Crystal record: ScMnGe2Si (Cmmm)

The starting structure is that of LuNiGe3 (Cmmm), with Ni replaced by Mn, the Ge on one of its sites replaced by Si, and Lu replaced by Sc.

VASP relaxed the atoms and the lattice in PBE, with PBE PAW potentials (Si, Sc_sv, Mn_pv, Ge_d), a 520 eV cutoff, Gaussian smearing of 0.1 eV and 7×6×6 k-points along the computed cell's own vectors. The spins are collinear and spin–orbit coupling is left out, so no moment has an orbital part. An atom's moment is the part within a sphere round it, so the atoms' moments needn't add up to the cell's.

Computing times, on virtual CPUs of a shared Intel Xeon server
Method | k-points | Work | Runs | Total CPU time
PBE (VASP) | 7×6×6 | 1 cell of 10 atoms, relaxed | 9 | 5.1 h
A total includes any relaxation, mostly from another method's geometry, and further runs for band edges, spin states, other properties or references, whose cells and meshes can differ.

A machine-learned potential finds that the relaxed structure, once disturbed, distorts and gains about 32 meV per atom or more. The PBE formation energy is against the pure elements, each relaxed by the same method, and has no fitted corrections. In a test on known compounds, such values lay typically 0.05 eV per atom from measured enthalpies, and over 0.18 in one case of ten. It doesn't show whether the crystal is stable against other compounds.

Net spin moment of the 10-atom cell: PBE gives 0.00 μB
Formation energy: PBE gives −0.270 eV/atom
Volume: PBE gives 17.16 Å³ per atom

In PBE the state given has no atom with a moment of 0.1 μB or more, and no gap or one of under 0.1 eV. Its spins started with sizes of 4 μB on Mn. The crystal was first relaxed from a start with parallel spins, and two other patterns of signs were then tried at that geometry. Both ended with much the same moments as the first. An order that wasn't tried may lie lower. The relaxation kept the symmetry of the atoms and their starting spins. Any distortions of under 0.02 Å were then averaged out.

The crystal is orthorhombic (Cmmm). Its 10-atom cell in extended XYZ format, in Å:
10
Lattice="0 0 -3.8379 -4.1219 0 0 -2.061 10.8444 0" pbc="T T T"
Si -2.061 1.226 -1.919
Si -4.122 9.619 -1.919
Sc -2.061 7.128 -1.919
Sc -4.122 3.716 -1.919
Mn -2.061 2.375 0
Mn -4.122 8.47 0
Ge -2.061 4.667 0
Ge -4.122 6.178 0
Ge -2.061 9.544 0
Ge -4.122 1.3 0

Spin moments in μB, in the same order of atoms:
PBE: 0.00 0.00 0.00 0.00 0.00 0.00 0.00 0.00 0.00 0.00